Relaxed structures: SrFe2ZrO6

In SrFe2ZrO6, every Zr atom was replaced by Hf or Pb. Each began in the structure of SrFe2ZrO6, and the atoms and the lattice relaxed within its symmetry.

SrFe2ZrO6 (P4/mmm), spin-polarized, unstable to distortion according to a learned potential, relaxed in LDA (VASP):
{"group": "P4/mmm", "cell": {"a": 3.658, "c": 7.37}, "sites": [["Fe", "2g", 0, 0, 0.2511], ["O", "1a", 0, 0, 0], ["O", "1b", 0, 0, 0.5], ["O", "4i", 0, 0.5, 0.2095], ["Sr", "1d", 0.5, 0.5, 0.5], ["Zr", "1c", 0.5, 0.5, 0]]}

SrFe2HfO6 (P4/mmm), spin-polarized, unstable to distortion according to a learned potential, relaxed in LDA (VASP):
{"group": "P4/mmm", "cell": {"a": 3.648, "c": 7.361}, "sites": [["Fe", "2g", 0, 0, 0.2505], ["Hf", "1c", 0.5, 0.5, 0], ["O", "1a", 0, 0, 0], ["O", "1b", 0, 0, 0.5], ["O", "4i", 0, 0.5, 0.2056], ["Sr", "1d", 0.5, 0.5, 0.5]]}

SrFe2PbO6 (P4/mmm), spin-polarized, unstable to distortion according to a learned potential, relaxed in LDA (VASP):
{"group": "P4/mmm", "cell": {"a": 3.76, "c": 7.56}, "sites": [["Fe", "2g", 0, 0, 0.2523], ["O", "1a", 0, 0, 0], ["O", "1b", 0, 0, 0.5], ["O", "4i", 0, 0.5, 0.2531], ["Pb", "1c", 0.5, 0.5, 0], ["Sr", "1d", 0.5, 0.5, 0.5]]}
